Relaxed structures: BaPbHf2O6

In BaPbHf2O6, every Hf atom was replaced by Ti, Ge or Zr. Each began in the structure of BaPbHf2O6, and the atoms and the lattice relaxed within its symmetry.

BaPbHf2O6 (P4/mmm), unstable to distortion according to a learned potential, relaxed in SCAN (VASP):
{"group": "P4/mmm", "cell": {"a": 4.13, "c": 8.252}, "sites": [["Ba", "1d", 0.5, 0.5, 0.5], ["Hf", "2g", 0, 0, 0.2471], ["O", "1a", 0, 0, 0], ["O", "1b", 0, 0, 0.5], ["O", "4i", 0, 0.5, 0.2481], ["Pb", "1c", 0.5, 0.5, 0]]}

BaPbTi2O6 (P4/mmm), unstable to distortion according to a learned potential, relaxed in PBEsol (Quantum ESPRESSO):
{"group": "P4/mmm", "cell": {"a": 3.951, "c": 7.889}, "sites": [["Ba", "1d", 0.5, 0.5, 0.5], ["O", "1a", 0, 0, 0], ["O", "1b", 0, 0, 0.5], ["O", "4i", 0, 0.5, 0.2462], ["Pb", "1c", 0.5, 0.5, 0], ["Ti", "2g", 0, 0, 0.2465]]}

BaPbGe2O6 (P4/mmm), relaxed in SCAN (VASP):
{"group": "P4/mmm", "cell": {"a": 3.886, "c": 7.727}, "sites": [["Ba", "1d", 0.5, 0.5, 0.5], ["Ge", "2g", 0, 0, 0.2469], ["O", "1a", 0, 0, 0], ["O", "1b", 0, 0, 0.5], ["O", "4i", 0, 0.5, 0.2457], ["Pb", "1c", 0.5, 0.5, 0]]}

BaPbGe2O6 (P4/mmm), relaxed in PBE (CP2K):
{"group": "P4/mmm", "cell": {"a": 3.977, "c": 7.928}, "sites": [["Ba", "1d", 0.5, 0.5, 0.5], ["Ge", "2g", 0, 0, 0.2457], ["O", "1a", 0, 0, 0], ["O", "1b", 0, 0, 0.5], ["O", "4i", 0, 0.5, 0.2454], ["Pb", "1c", 0.5, 0.5, 0]]}

BaPbZr2O6 (P4/mmm), unstable to distortion according to a learned potential, relaxed in PBEsol (Quantum ESPRESSO):
{"group": "P4/mmm", "cell": {"a": 4.164, "c": 8.322}, "sites": [["Ba", "1d", 0.5, 0.5, 0.5], ["O", "1a", 0, 0, 0], ["O", "1b", 0, 0, 0.5], ["O", "4i", 0, 0.5, 0.2488], ["Pb", "1c", 0.5, 0.5, 0], ["Zr", "2g", 0, 0, 0.2475]]}

BaPbGe2O6 (P4/mmm), held on the lattice of BaPbHf2O6, relaxed in PBEsol (Quantum ESPRESSO):
{"group": "P4/mmm", "cell": {"a": 4.135, "c": 8.265}, "sites": [["Ba", "1d", 0.5, 0.5, 0.5], ["Ge", "2g", 0, 0, 0.2424], ["O", "1a", 0, 0, 0], ["O", "1b", 0, 0, 0.5], ["O", "4i", 0, 0.5, 0.2433], ["Pb", "1c", 0.5, 0.5, 0]]}
